Relaxed structures from a DFT study of interstitial Mn in GeTe (R3m)

They can include metastable forms and reference structures, such as a clean host or a free molecule. Learned potentials proposed many of the starting structures, and made any amorphous part.

A periodic cell (Ge25MnTe25, atomic moments summing to 3.3 μB), relaxed in r2SCAN+rVV10:
51
Lattice="0 0 -10.8076 10.4285 6.0209 -3.6025 0 -12.0418 -3.6025" pbc="T T T"
Ge 8.294 -4.898 -14.522
Te 8.351 -2.407 -13.102
Te 0.018 -9.629 -12.933
Te 2.1 -6.017 -12.903
Te 6.262 -6.027 -12.921
Te 4.168 -2.407 -12.927
Te 6.294 1.214 -12.942
Te 8.371 4.821 -12.942
Ge 8.453 0.16 -11.052
Ge 0.081 -7.175 -10.992
Ge 6.108 -3.716 -10.965
Ge 2.052 -10.829 -10.898
Ge 4.156 -7.23 -10.933
Ge 2.086 -3.621 -10.937
Ge 4.117 -0.026 -10.913
Ge 6.215 3.572 -10.904
Ge 10.415 3.605 -10.874
Mn 8.386 -2.349 -10.379
Te 2.126 -1.208 -9.352
Te 0.029 -12.023 -9.338
Te 2.111 -8.411 -9.334
Te 6.28 -8.396 -9.348
Te 8.328 -4.862 -9.253
Te 0.033 -4.809 -9.336
Te 4.167 -4.824 -9.318
Te 4.218 2.397 -9.327
Te 8.378 2.449 -9.33
Te 6.197 -1.189 -9.243
Ge 0.158 -9.605 -7.446
Ge 4.147 -9.643 -7.276
Ge 2.128 -5.993 -7.311
Ge 6.247 -6.019 -7.301
Ge 4.179 -2.429 -7.298
Ge 8.259 -2.446 -7.297
Ge 6.231 1.2 -7.266
Ge 10.407 1.219 -7.259
Ge 8.301 4.79 -7.305
Te 4.196 -7.206 -5.723
Te 0.147 -7.145 -5.651
Te 2.117 -3.609 -5.718
Te 6.229 -3.634 -5.668
Te 4.193 0.019 -5.743
Te 8.359 0.018 -5.726
Ge 4.156 -4.829 -3.756
Ge 2.031 -1.216 -3.69
Ge 6.17 -1.216 -3.719
Ge 8.327 2.375 -3.695
Ge 10.416 5.999 -3.657
Ge 2.08 -8.462 -3.648
Te 0.019 -2.365 -2.119
Te 2.134 1.212 -2.124

A periodic cell (Ge25MnTe25, atomic moments summing to 4.3 μB), relaxed in r2SCAN+rVV10:
51
Lattice="0 0 -10.8076 10.4285 6.0209 -3.6025 0 -12.0418 -3.6025" pbc="T T T"
Ge 10.276 -1.311 -14.56
Ge 8.316 -4.849 -14.443
Te 0.017 -9.638 -12.877
Te 2.132 -6.018 -12.916
Te 6.261 -6.032 -12.88
Te 4.189 -2.43 -12.878
Te 8.343 -2.425 -12.868
Te 6.284 1.182 -12.897
Te 8.37 4.806 -12.886
Te 10.261 1.254 -12.789
Ge 2.119 -3.59 -10.951
Ge 4.225 -7.247 -10.945
Ge 6.35 -3.588 -10.895
Ge 8.355 -0.024 -10.86
Ge 8.303 -7.244 -10.809
Ge 4.154 -0.06 -10.811
Ge 6.248 3.581 -10.812
Ge 10.415 3.586 -10.809
Mn 2.024 -6.063 -9.919
Te 4.325 -4.754 -9.25
Te 8.356 -4.822 -9.253
Te 2.108 -1.218 -9.286
Te 6.27 -1.229 -9.255
Te 4.202 2.393 -9.281
Te 8.374 2.395 -9.28
Te 2.064 -8.619 -9.195
Ge 0.007 -9.64 -7.256
Ge 6.287 -6.033 -7.261
Ge 8.311 -2.452 -7.268
Ge 4.197 -2.415 -7.264
Ge 2.049 1.091 -7.278
Ge 6.211 1.167 -7.241
Ge 10.407 1.185 -7.229
Ge 2.076 -6.048 -7.123
Te 0.013 -7.237 -5.658
Te 4.202 -7.225 -5.678
Te 2.118 -3.619 -5.679
Te 6.271 -3.626 -5.664
Te 0.014 0.007 -5.69
Te 4.197 -0.004 -5.685
Te 8.362 -0.016 -5.674
Te 6.276 3.604 -5.684
Ge 4.219 -4.812 -3.715
Ge 8.245 2.398 -3.678
Ge 2.077 -8.475 -3.631
Ge 2.077 -1.235 -3.605
Ge 6.233 -1.245 -3.638
Ge 4.154 2.375 -3.605
Ge 10.397 5.962 -3.63
Te 0.022 -2.405 -2.073
Te 2.107 1.204 -2.075

A periodic cell (Ge25MnTe25, charge -1, atomic moments summing to 2.4 μB), relaxed in r2SCAN+rVV10:
51
Lattice="0 0 -10.8076 10.4285 6.0209 -3.6025 0 -12.0418 -3.6025" pbc="T T T"
Ge 8.628 -4.674 -14.477
Te 0.063 -9.624 -13.102
Mn 10.354 -3.691 -12.988
Te 4.164 -9.625 -12.911
Te 2.111 -6.062 -12.912
Te 6.261 -6.046 -12.851
Te 4.183 -2.446 -12.912
Te 10.413 1.129 -12.892
Te 6.249 1.203 -12.887
Te 8.379 4.797 -12.916
Te 8.125 -2.352 -12.716
Ge 4.375 -7.13 -11.004
Ge 1.836 -10.707 -10.869
Ge 0.007 -7.555 -10.866
Ge 6.27 -3.624 -10.874
Ge 10.386 3.433 -10.925
Ge 2.028 -3.682 -10.763
Ge 4.14 -0.022 -10.823
Ge 8.319 -0.048 -10.803
Ge 6.21 3.585 -10.827
Te 2.221 -8.372 -9.293
Te 8.343 -4.841 -9.297
Te 2.073 -1.239 -9.305
Te 6.23 -1.23 -9.284
Te 8.336 2.4 -9.314
Te 4.139 -4.844 -9.249
Te 10.39 5.758 -9.111
Ge 2.122 -5.985 -7.318
Ge 8.272 -2.37 -7.298
Ge 8.357 4.795 -7.27
Ge 6.241 -6.05 -7.211
Ge 4.186 -2.47 -7.225
Ge 10.409 1.149 -7.215
Ge 6.19 1.157 -7.165
Ge 0.023 -9.644 -6.938
Te 0.015 -7.198 -5.661
Te 4.21 -7.225 -5.731
Te 2.101 -3.653 -5.681
Te 6.274 -3.602 -5.711
Te 4.123 -0.011 -5.682
Te 8.319 -0.027 -5.705
Te 10.411 3.566 -5.679
Te 6.235 3.565 -5.644
Ge 2.153 -8.413 -3.724
Ge 6.1 -1.189 -3.711
Ge 4.239 2.387 -3.718
Ge 4.148 -4.881 -3.622
Ge 2.055 -1.239 -3.599
Ge 8.318 2.42 -3.622
Te 2.138 1.17 -2.064
Ge 0.022 -0.118 -0.095

A periodic cell (Ge25MnTe25, charge -1, atomic moments summing to 2.6 μB), relaxed in r2SCAN+rVV10:
51
Lattice="0 0 -10.8076 10.4285 6.0209 -3.6025 0 -12.0418 -3.6025" pbc="T T T"
Ge 2.071 -8.455 -14.403
Ge 8.335 -4.831 -14.407
Te 0.027 -9.627 -12.876
Te 2.114 -6.022 -12.886
Te 6.265 -6.029 -12.885
Te 8.363 -2.417 -12.897
Te 6.266 1.204 -12.894
Te 8.361 4.825 -12.882
Te 4.133 -2.446 -12.827
Ge 2.029 -10.848 -10.872
Ge 6.235 -3.695 -10.861
Ge 2.114 -3.619 -10.924
Ge 10.422 -3.612 -10.863
Ge 4.108 -0.019 -10.858
Ge 8.456 0.049 -10.924
Ge 6.266 3.569 -10.863
Ge 0.011 -7.264 -10.813
Ge 4.167 -7.248 -10.841
Te 2.114 -8.434 -9.285
Te 4.179 -4.846 -9.299
Te 8.362 -4.808 -9.308
Te 2.077 -1.204 -9.292
Te 6.27 -1.214 -9.348
Te 4.193 2.391 -9.305
Te 8.376 2.407 -9.29
Te 0 -4.83 -9.23
Ge 8.463 -2.361 -7.408
Ge 6.367 1.254 -7.398
Ge 6.237 -6.103 -7.277
Ge 2.079 -6.009 -7.267
Ge 0.021 -2.452 -7.266
Ge 4.173 -2.437 -7.302
Ge 8.337 4.792 -7.197
Mn 6.361 -1.162 -6.502
Te 0.028 -7.213 -5.689
Te 4.194 -7.207 -5.708
Te 0.035 -0.01 -5.703
Te 6.285 3.619 -5.667
Te 6.241 -3.715 -5.592
Te 2.069 -3.635 -5.646
Te 4.088 0.016 -5.588
Te 8.516 0.088 -5.631
Ge 0.143 -4.756 -3.731
Ge 6.207 -1.262 -3.685
Ge 4.189 -4.818 -3.65
Ge 2.106 -1.221 -3.64
Ge 4.17 2.379 -3.602
Ge 8.327 2.405 -3.599
Ge 10.427 5.993 -3.632
Te 0.022 -2.405 -2.075
Te 2.099 1.194 -2.076

A periodic cell (Ge25MnTe25, charge -1, atomic moments summing to 3.8 μB), relaxed in r2SCAN+rVV10:
51
Lattice="0 0 -10.8076 10.4285 6.0209 -3.6025 0 -12.0418 -3.6025" pbc="T T T"
Te 8.382 -7.201 -16.475
Ge 8.34 -4.838 -14.418
Te 0.052 -9.631 -12.883
Te 6.295 -6.014 -12.888
Te 2.09 -6.016 -12.838
Te 4.157 -2.436 -12.812
Te 8.376 -2.411 -12.842
Te 6.283 1.208 -12.843
Ge 8.427 0.029 -10.968
Ge 4.141 -7.263 -10.856
Ge 0.021 -7.231 -10.861
Ge 6.257 -3.661 -10.914
Ge 2.099 -3.624 -10.92
Ge 10.407 -3.603 -10.85
Ge 4.144 -0.012 -10.909
Ge 6.27 3.562 -10.852
Te 6.29 -1.203 -9.395
Te 2.14 -8.428 -9.271
Te 8.384 -4.8 -9.28
Te 4.221 2.411 -9.282
Te 8.383 2.403 -9.271
Te 0.023 -4.822 -9.249
Te 4.186 -4.814 -9.249
Te 2.114 -1.214 -9.249
Ge 4.016 -2.519 -7.356
Ge 8.495 -2.412 -7.407
Ge 6.346 1.304 -7.412
Ge 6.226 -6.065 -7.272
Ge 2.101 -6.011 -7.295
Ge 0.03 -2.427 -7.296
Ge 2.048 1.174 -7.269
Ge 8.34 4.774 -7.234
Mn 6.268 -1.212 -6.607
Te 0.025 -7.215 -5.663
Te 4.198 -7.195 -5.687
Te 0.055 -0.015 -5.688
Te 6.3 3.629 -5.678
Te 6.243 -3.715 -5.567
Te 2.075 -3.634 -5.604
Te 4.089 0.014 -5.564
Te 8.468 0.058 -5.564
Ge 0.063 -4.798 -3.702
Ge 4.159 -4.806 -3.663
Ge 2.104 -1.249 -3.655
Ge 10.399 5.982 -3.65
Ge 2.066 -8.436 -3.635
Ge 6.233 -1.234 -3.646
Ge 4.162 2.39 -3.608
Ge 8.363 2.402 -3.65
Te 2.124 1.206 -2.076
Te 0.018 -2.431 -2.031

A periodic cell (Ge25MnTe25, charge -2, atomic moments summing to 3.1 μB), relaxed in r2SCAN+rVV10:
51
Lattice="0 0 -10.8076 10.4285 6.0209 -3.6025 0 -12.0418 -3.6025" pbc="T T T"
Ge 6.246 -8.408 -14.475
Ge 8.534 -4.707 -14.531
Mn 10.414 -3.622 -13.232
Te 0.142 -9.553 -13.067
Te 4.186 -9.584 -12.914
Te 2.14 -6.042 -12.913
Te 6.311 -5.996 -12.863
Te 4.223 -2.408 -12.927
Te 6.283 1.238 -12.891
Te 8.402 4.841 -12.907
Te 8.15 -2.354 -12.718
Ge 1.963 -10.689 -10.984
Ge 0.074 -7.399 -10.986
Ge 4.39 -7.103 -10.996
Ge 6.288 -3.606 -10.914
Ge 4.171 0.033 -10.856
Ge 10.411 3.51 -10.927
Ge 2.065 -3.646 -10.804
Ge 8.341 -0.025 -10.824
Te 2.285 -8.321 -9.299
Te 0.026 -4.855 -9.316
Te 8.354 -4.816 -9.279
Te 2.108 -1.193 -9.317
Te 6.271 -1.201 -9.283
Te 8.374 2.443 -9.322
Te 4.17 -4.817 -9.233
Te 10.385 5.821 -9.117
Ge 2.167 -5.971 -7.345
Ge 6.262 -6.025 -7.286
Ge 8.345 -2.35 -7.323
Ge 8.366 4.828 -7.309
Ge 4.221 -2.442 -7.243
Ge 6.218 1.191 -7.2
Ge 0.013 -9.628 -7.066
Te 0.042 -7.183 -5.674
Te 4.232 -7.196 -5.712
Te 2.133 -3.617 -5.687
Te 6.31 -3.579 -5.7
Te 4.159 0.03 -5.711
Te 8.37 0.004 -5.709
Te 6.259 3.605 -5.633
Ge 2.182 -8.376 -3.813
Ge 0.035 -4.843 -3.65
Ge 4.193 -4.847 -3.672
Ge 6.162 -1.174 -3.728
Ge 4.257 2.443 -3.746
Ge 2.068 -1.2 -3.615
Ge 8.342 2.455 -3.637
Te 0.016 -2.403 -2.079
Te 2.153 1.216 -2.077
Ge 0.053 -0.034 -0.11

A periodic cell (Ge25MnTe25, charge -2, atomic moments summing to 3.3 μB), relaxed in r2SCAN+rVV10:
51
Lattice="0 0 -10.8076 10.4285 6.0209 -3.6025 0 -12.0418 -3.6025" pbc="T T T"
Te 8.384 -7.105 -16.447
Ge 8.312 -4.8 -14.65
Ge 10.389 -1.255 -14.668
Ge 6.066 -8.38 -14.509
Te 6.143 1.116 -12.855
Te 0.044 -9.639 -12.765
Te 2.12 -5.999 -12.757
Te 8.384 -2.4 -12.779
Te 6.299 -6.021 -12.732
Te 4.212 -2.416 -12.747
Mn 8.277 2.352 -11.829
Ge 8.344 -7.162 -11.053
Ge 2.086 -3.629 -11.091
Ge 4.13 -7.264 -11.013
Ge 6.184 -3.65 -11.045
Ge 10.412 -3.672 -11.043
Ge 4.077 -0.059 -11.031
Ge 8.295 -0.219 -10.915
Te 0.143 -4.859 -9.241
Te 4.206 -4.788 -9.164
Te 2.144 -1.18 -9.151
Te 0.019 -12.027 -9.123
Te 2.095 -8.425 -9.15
Te 6.254 -8.408 -9.146
Te 8.378 -4.824 -9.149
Te 6.271 -1.214 -9.117
Te 4.175 2.407 -9.12
Te 8.36 2.405 -8.998
Ge 4.157 -9.607 -7.48
Ge 6.212 -6.045 -7.474
Ge 10.407 -6.025 -7.484
Ge 4.163 -2.411 -7.453
Ge 2.067 -6.084 -7.422
Ge 8.28 -2.451 -7.395
Ge 0.065 -2.385 -7.423
Ge 2.079 1.19 -7.442
Ge 6.178 1.156 -7.427
Te 4.204 -7.217 -5.558
Te 6.284 -3.625 -5.56
Te 4.187 0.001 -5.56
Te 2.1 -10.818 -5.544
Te 0.035 -7.204 -5.532
Te 2.123 -3.621 -5.517
Te 8.377 -0.024 -5.543
Ge 8.364 2.412 -3.966
Ge 2.039 -8.477 -3.866
Ge 2.07 -1.23 -3.856
Ge 6.293 -1.239 -3.893
Ge 0.066 -4.854 -3.846
Ge 4.109 -4.825 -3.811
Te 0.052 -2.392 -1.951

A periodic cell (Ge25MnTe25, charge -3, atomic moments summing to 3.5 μB), relaxed in r2SCAN+rVV10:
51
Lattice="0 0 -10.8076 10.4285 6.0209 -3.6025 0 -12.0418 -3.6025" pbc="T T T"
Te 8.322 -7.19 -16.461
Te 10.406 -3.645 -16.459
Ge 6.226 -8.369 -14.554
Ge 8.363 -4.808 -14.498
Ge 8.336 2.411 -14.247
Te 4.166 -9.616 -12.884
Te 2.009 -6.018 -12.863
Te 6.202 -6.041 -12.876
Te 6.22 1.185 -12.864
Te 4.126 -2.447 -12.826
Te 8.302 -2.434 -12.847
Ge 4.057 -7.184 -10.989
Ge 2.151 -3.605 -10.962
Ge 0.038 -7.207 -10.913
Ge 6.273 -3.555 -10.907
Ge 4.152 -0.009 -10.877
Ge 8.375 -0.049 -10.946
Te 8.429 2.463 -9.459
Te 8.302 -4.883 -9.261
Te 0.012 -4.849 -9.257
Te 4.134 -4.819 -9.254
Te 2.103 -1.192 -9.305
Te 6.268 -1.212 -9.28
Te 10.382 -1.232 -9.273
Te 2.057 -8.466 -9.246
Te 6.007 -8.383 -9.105
Ge 8.319 -2.526 -7.385
Ge 0.064 -2.364 -7.399
Ge 10.257 1.323 -7.368
Ge 8.353 4.619 -7.368
Ge 0.001 -9.624 -7.275
Ge 4.149 -9.616 -7.305
Ge 2.097 -5.996 -7.294
Ge 6.283 -5.994 -7.31
Ge 4.133 -2.403 -7.287
Ge 2.066 1.174 -7.283
Ge 6.43 1.309 -7.327
Mn 8.268 2.369 -5.961
Te 2.05 -3.585 -5.696
Te 0.001 -0.04 -5.694
Te 2.027 -10.856 -5.619
Te 4.124 -7.239 -5.644
Te 6.21 -3.616 -5.642
Te 4.181 0.009 -5.64
Te 8.254 -0.232 -5.505
Ge 0.033 -11.986 -3.76
Ge 2.257 -1.102 -3.814
Ge 2.137 -8.437 -3.7
Ge 4.176 -4.812 -3.682
Ge 6.257 -1.226 -3.705
Te 0.136 -2.328 -2.067

A periodic cell (Ge25MnTe25, charge -3, atomic moments summing to 3.6 μB), relaxed in r2SCAN+rVV10:
51
Lattice="0 0 -10.8076 10.4285 6.0209 -3.6025 0 -12.0418 -3.6025" pbc="T T T"
Te 8.302 -7.236 -16.498
Te 10.399 -3.579 -16.505
Ge 8.328 -4.746 -14.629
Mn 6.235 -3.601 -13.443
Te 4.131 -9.612 -12.862
Te 2.063 -6.01 -12.857
Te 10.373 -6.003 -12.858
Te 6.222 1.178 -12.863
Te 6.196 -6.196 -12.777
Te 3.97 -2.351 -12.772
Te 8.484 -2.313 -12.849
Te 10.387 1.214 -12.846
Ge 0.129 -7.136 -11.009
Ge 8.356 0.055 -10.96
Ge 6.254 3.55 -11.021
Ge 2.102 -10.805 -10.93
Ge 4.168 -7.224 -10.942
Ge 8.382 -7.188 -10.939
Ge 2.069 -3.592 -10.933
Ge 4.2 0.043 -10.936
Ge 6.234 -3.618 -10.783
Te 6.214 -8.427 -9.258
Te 4.13 -4.814 -9.263
Te 8.339 -4.824 -9.269
Te 2.052 -1.207 -9.26
Te 6.227 -1.174 -9.273
Te 10.423 -1.188 -9.281
Te 8.32 2.41 -9.273
Te 2.054 -8.438 -9.249
Ge 0.038 -9.627 -7.362
Ge 4.189 -9.58 -7.352
Ge 6.266 -6.054 -7.369
Ge 4.142 -2.361 -7.37
Ge 8.397 -2.356 -7.385
Ge 2.067 -6.02 -7.318
Ge 0.041 -2.397 -7.345
Ge 6.285 1.216 -7.342
Ge 10.421 1.192 -7.343
Te 6.291 -3.573 -5.766
Te 2.056 -10.827 -5.666
Te 4.156 -7.233 -5.685
Te 2.059 -3.589 -5.684
Te 4.125 0.001 -5.688
Te 8.338 -0.011 -5.697
Te 10.406 3.6 -5.66
Ge 4.197 -4.784 -3.772
Ge 2.006 -1.156 -3.8
Ge 6.286 -1.242 -3.83
Ge 0.022 -12.003 -3.75
Ge 2.06 -8.402 -3.736
Ge 8.359 2.428 -3.714

A periodic cell (Ge25MnTe25, charge -4, atomic moments summing to 0.5 μB), relaxed in r2SCAN+rVV10:
51
Lattice="0 0 -10.8076 10.4285 6.0209 -3.6025 0 -12.0418 -3.6025" pbc="T T T"
Te 8.393 -7.179 -16.461
Ge 6.237 -8.424 -14.632
Ge 8.374 -4.761 -14.645
Ge 10.383 -1.21 -14.542
Te 0.049 -9.588 -12.857
Te 4.221 -9.543 -12.852
Te 1.892 -6.106 -12.86
Te 6.41 -5.99 -12.879
Te 4.254 -2.253 -12.883
Te 8.346 -2.381 -12.785
Te 6.312 1.249 -12.846
Mn 4.055 -4.851 -12.135
Ge 4.179 -7.041 -11.06
Ge 8.416 0.044 -11.058
Ge 2.217 -3.659 -11.048
Ge 6.158 -3.649 -10.976
Ge 4.191 0.091 -10.946
Te 8.343 2.466 -9.257
Te 0.045 -11.979 -9.243
Te 2.103 -8.365 -9.191
Te 0.046 -4.8 -9.187
Te 4.229 -4.76 -9.159
Te 8.404 -4.798 -9.185
Te 2.168 -1.113 -9.204
Te 6.285 -1.124 -9.191
Ge 0.061 -9.556 -7.465
Ge 4.127 -9.573 -7.354
Ge 1.99 -6.055 -7.37
Ge 6.354 -6.011 -7.44
Ge 10.393 -5.991 -7.414
Ge 0.015 -2.446 -7.357
Ge 4.209 -2.304 -7.438
Ge 2.091 1.183 -7.442
Ge 6.254 1.188 -7.413
Ge 8.303 -2.409 -7.349
Ge 8.412 4.82 -7.342
Te 0.034 -7.179 -5.651
Te 6.341 -3.539 -5.653
Te 4.217 0.056 -5.651
Te 8.388 0.062 -5.657
Te 4.2 -7.21 -5.619
Te 2.095 -3.557 -5.625
Te 6.357 3.669 -5.601
Ge 2.129 -8.416 -3.845
Ge 0.01 -4.757 -3.844
Ge 2.068 -1.191 -3.822
Ge 6.3 -1.18 -3.836
Ge 8.306 2.457 -3.844
Ge 4.177 -4.793 -3.711
Te 2.114 1.214 -2.055
Te 0.087 -2.372 -2.043

A periodic cell (Ge25MnTe25, charge -5, atomic moments summing to 2.4 μB), relaxed in r2SCAN+rVV10:
51
Lattice="0 0 -10.8076 10.4285 6.0209 -3.6025 0 -12.0418 -3.6025" pbc="T T T"
Te 10.385 -3.657 -16.425
Ge 8.334 -4.812 -14.584
Ge 10.389 -1.173 -14.577
Te 6.307 1.24 -13.168
Te 6.198 -6.138 -12.862
Te 4.199 -2.421 -12.87
Te 8.276 -2.446 -12.878
Te 10.389 1.244 -12.892
Te 8.35 4.77 -12.889
Te 2.069 -6.008 -12.8
Te 10.39 -6.038 -12.806
Te 3.902 -9.566 -12.719
Ge 6.211 -3.693 -11.087
Ge 2.015 -10.834 -10.964
Ge 4.163 -7.2 -10.987
Ge 8.347 -7.18 -10.983
Ge 4.435 0.145 -10.998
Ge 8.048 0.153 -11.012
Ge 6.239 3.315 -11.012
Ge 2.019 -3.655 -10.936
Mn 6.155 1.16 -9.537
Te 10.297 -1.188 -9.268
Te 2.004 -8.417 -9.233
Te 6.261 -8.379 -9.247
Te 4.112 -4.818 -9.226
Te 8.34 -4.83 -9.191
Te 2.118 -1.181 -9.214
Te 8.458 2.486 -9.207
Te 6.171 -1.456 -9.116
Ge 0.16 -2.315 -7.482
Ge 4.083 -9.611 -7.426
Ge 6.263 -6.065 -7.369
Ge 2.063 -6.032 -7.373
Ge 4.132 -2.463 -7.367
Ge 8.353 -2.423 -7.378
Ge 0.041 -9.642 -7.341
Ge 10.349 -6.06 -7.336
Ge 6.246 1.206 -7.13
Te 2.086 -10.804 -5.667
Te 4.096 -7.258 -5.67
Te 6.229 -3.679 -5.631
Te 2.046 -3.635 -5.603
Te 4.085 -0.043 -5.647
Te 8.379 -0.014 -5.641
Ge 1.999 -8.426 -3.889
Ge 8.378 2.433 -3.912
Ge 0.038 -4.834 -3.786
Ge 6.242 -1.286 -3.82
Ge 2.058 -1.221 -3.818
Ge 4.184 -4.776 -3.733
Te 0.018 -2.392 -2.099

A periodic cell (Ge25MnTe25, charge -5, atomic moments summing to 2.6 μB), relaxed in r2SCAN+rVV10:
51
Lattice="0 0 -10.8076 10.4285 6.0209 -3.6025 0 -12.0418 -3.6025" pbc="T T T"
Te 10.359 -3.659 -16.442
Ge 8.362 -4.841 -14.555
Te 4.077 -2.496 -12.868
Te 10.386 1.152 -12.876
Te 2.04 -6.086 -12.828
Te 6.215 -6.082 -12.836
Te 8.348 -2.471 -12.846
Te 6.231 1.195 -12.842
Te 8.305 4.757 -12.843
Ge 2.014 -10.868 -11.077
Ge 2.082 -3.649 -11.056
Ge 0.042 -7.277 -10.965
Ge 4.187 -7.205 -10.973
Ge 6.274 -3.699 -11.016
Ge 10.407 -3.6 -11.031
Ge 4.133 0.003 -11.008
Ge 8.369 -0.019 -11.039
Ge 6.288 3.544 -11.038
Ge 10.405 3.568 -10.972
Te 6.272 -1.236 -9.409
Te 4.148 -4.881 -9.272
Te 8.261 -4.89 -9.268
Te 2.046 -1.24 -9.27
Te 10.39 -1.238 -9.282
Te 4.093 2.33 -9.268
Te 8.321 2.349 -9.281
Te 2.041 -8.474 -9.238
Te 10.361 5.93 -9.235
Ge 6.215 -6.117 -7.468
Ge 8.355 -2.456 -7.455
Ge 6.247 1.183 -7.462
Ge 2.061 -6.06 -7.373
Ge 4.181 -2.442 -7.418
Ge 8.335 4.795 -7.394
Mn 6.238 -1.254 -6.38
Te 4.081 -7.29 -5.634
Te 6.172 -3.838 -5.555
Te 2.067 -3.651 -5.627
Te 3.967 -0.011 -5.564
Te 8.46 0.042 -5.628
Te 6.206 3.529 -5.637
Te 10.379 3.556 -5.625
Ge 2.086 -8.472 -3.791
Ge 4.125 -4.882 -3.755
Ge 0.104 -4.79 -3.837
Ge 2.037 -1.256 -3.756
Ge 6.226 -1.251 -3.773
Ge 4.188 2.387 -3.752
Ge 8.344 2.426 -3.758
Te 2.04 1.155 -2.031
Ge 0.055 -0.043 -0.169

A periodic cell (Ge25MnTe25, charge -3, atomic moments summing to 3.7 μB), relaxed in r2SCAN+rVV10:
51
Lattice="0 0 -10.8076 10.4285 6.0209 -3.6025 0 -12.0418 -3.6025" pbc="T T T"
Te 10.419 -3.628 -16.42
Ge 8.401 -4.805 -14.492
Te 2.081 -6.05 -12.82
Te 6.245 -6.039 -12.832
Te 4.13 -2.449 -12.808
Te 8.36 -2.44 -12.825
Te 6.251 1.206 -12.828
Te 8.343 4.812 -12.831
Ge 2.065 -10.819 -10.958
Ge 0.051 -7.25 -10.901
Ge 4.206 -7.198 -10.911
Ge 6.282 -3.678 -10.936
Ge 2.096 -3.623 -10.909
Ge 4.143 0.024 -10.935
Ge 8.421 0.032 -10.95
Ge 6.312 3.6 -10.928
Te 8.325 -4.84 -9.253
Te 6.282 -1.208 -9.333
Te 4.157 2.379 -9.255
Te 8.355 2.385 -9.254
Te 2.096 -8.447 -9.229
Te 4.165 -4.853 -9.246
Te 0.002 -4.835 -9.227
Te 2.068 -1.214 -9.241
Ge 6.272 -6.072 -7.357
Ge 8.431 -2.411 -7.427
Ge 6.316 1.251 -7.426
Ge 0.033 -9.604 -7.324
Ge 2.097 -6.014 -7.314
Ge 0.023 -2.426 -7.314
Ge 4.19 -2.419 -7.327
Ge 8.388 4.816 -7.298
Mn 6.341 -1.177 -6.428
Te 0 -7.227 -5.655
Te 4.157 -7.229 -5.624
Te 2.063 -3.642 -5.597
Te 0.006 -0.034 -5.624
Te 6.255 3.584 -5.612
Te 10.415 3.595 -5.615
Te 6.22 -3.754 -5.542
Te 4.049 0.011 -5.544
Te 8.492 0.068 -5.549
Ge 0.132 -4.759 -3.756
Ge 2.121 -8.417 -3.699
Ge 4.179 -4.825 -3.689
Ge 2.099 -1.22 -3.687
Ge 4.222 2.426 -3.685
Ge 8.362 2.438 -3.696
Ge 6.241 -1.231 -3.627
Te 2.078 1.175 -2.022
Ge 0.057 -0.016 -0.098

A periodic cell (Ge25MnTe25, atomic moments summing to 3.3 μB), relaxed in r2SCAN+rVV10:
51
Lattice="0 0 -10.8076 10.4285 6.0209 -3.6025 0 -12.0418 -3.6025" pbc="T T T"
Te 8.374 -7.191 -16.477
Ge 8.34 -4.844 -14.414
Ge 8.326 2.406 -14.399
Te 0.062 -9.635 -12.876
Te 2.117 -6.01 -12.874
Te 6.296 -6.027 -12.896
Te 8.372 -2.408 -12.88
Te 6.282 1.207 -12.88
Te 4.151 -2.438 -12.819
Ge 6.218 -3.7 -10.871
Ge 2.095 -3.626 -10.909
Ge 4.095 -0.024 -10.871
Ge 8.438 0.041 -10.938
Ge 0.004 -7.261 -10.795
Ge 4.147 -7.281 -10.845
Ge 10.408 -3.614 -10.847
Ge 6.261 3.568 -10.848
Te 6.271 -1.217 -9.443
Te 2.145 -8.447 -9.273
Te 4.184 -4.828 -9.266
Te 8.384 -4.8 -9.286
Te 2.099 -1.211 -9.265
Te 4.217 2.41 -9.288
Te 8.386 2.413 -9.283
Te 0.02 -4.821 -9.245
Ge 8.529 -2.409 -7.392
Ge 6.366 1.334 -7.399
Ge 6.232 -6.067 -7.256
Ge 2.087 -6.032 -7.275
Ge 4.017 -2.516 -7.308
Ge 0.009 -2.425 -7.275
Ge 2.048 1.174 -7.25
Ge 8.338 4.795 -7.221
Mn 6.331 -1.178 -6.712
Te 0.034 -7.218 -5.678
Te 4.202 -7.198 -5.695
Te 2.086 -3.63 -5.66
Te 0.049 -0.011 -5.692
Te 6.301 3.639 -5.675
Te 6.255 -3.676 -5.599
Te 4.134 0.006 -5.596
Te 8.497 0.072 -5.584
Ge 0.049 -4.807 -3.654
Ge 6.191 -1.259 -3.664
Ge 2.08 -8.447 -3.621
Ge 4.167 -4.823 -3.636
Ge 2.095 -1.231 -3.632
Ge 4.159 2.396 -3.607
Ge 10.388 5.998 -3.64
Te 0.038 -2.411 -2.07
Te 2.116 1.216 -2.085
